Relaxed structures: GeBiSbTe4

A uniaxial stress strained a sheet of GeBiSbTe4 in its plane, at right angles to a shortest lattice vector. Positive strain is tensile. The atoms and the rest of the lattice relaxed, so that the only stress is the imposed one.

A sheet of GeBiSbTe4, -2% uniaxial strain in its plane, at right angles to a shortest lattice vector, relaxed in PBE (GPAW):
7
Lattice="0 4.3213 0 -3.6477 -2.1607 0 0 0 24.1154" pbc="T T F"
Te -3.574 2.161 6.417
Bi -2.379 0 8.217
Te -1.193 2.161 10.358
Sb -0.008 0 12.374
Te -2.458 0 14.11
Ge -1.269 2.161 16.314
Te -0.063 0 17.718

A sheet of GeBiSbTe4, -1% uniaxial strain in its plane, at right angles to a shortest lattice vector, relaxed in PBE (GPAW):
7
Lattice="0 4.3091 0 -3.6849 -2.1546 0 0 0 24.1154" pbc="T T F"
Te -3.649 2.155 6.437
Bi -2.431 0 8.229
Te -1.217 2.155 10.363
Sb -0.004 0 12.374
Te -2.469 0 14.103
Ge -1.254 2.155 16.301
Te -0.03 0 17.7

A sheet of GeBiSbTe4, +1% uniaxial strain in its plane, at right angles to a shortest lattice vector, relaxed in PBE (GPAW):
7
Lattice="0 4.2875 0 -3.7594 -2.1437 0 0 0 24.1154" pbc="T T F"
Te -0.035 0 6.476
Bi -2.531 0 8.254
Te -1.264 2.144 10.374
Sb -3.755 2.144 12.373
Te -2.494 0 14.087
Ge -1.228 2.144 16.278
Te -3.731 2.144 17.664

A sheet of GeBiSbTe4, +2% uniaxial strain in its plane, at right angles to a shortest lattice vector, relaxed in PBE (GPAW):
7
Lattice="0 4.2779 0 -3.7966 -2.1389 0 0 0 24.1154" pbc="T T F"
Te -0.067 0 6.497
Bi -2.579 0 8.267
Te -1.286 2.139 10.379
Sb -3.787 2.139 12.372
Te -2.507 0 14.078
Ge -1.217 2.139 16.267
Te -3.743 2.139 17.647

A sheet of GeBiSbTe4, +2% uniaxial strain in its plane, at right angles to a shortest lattice vector, other dimensions held, relaxed in PBE (GPAW):
7
Lattice="0 4.298 0 -3.7966 -2.149 0 0 0 24.1154" pbc="T T F"
Te -0.055 0 6.509
Bi -2.57 0 8.275
Te -1.283 2.149 10.383
Sb -3.789 2.149 12.372
Te -2.512 0 14.073
Ge -1.225 2.149 16.26
Te -3.752 2.149 17.635
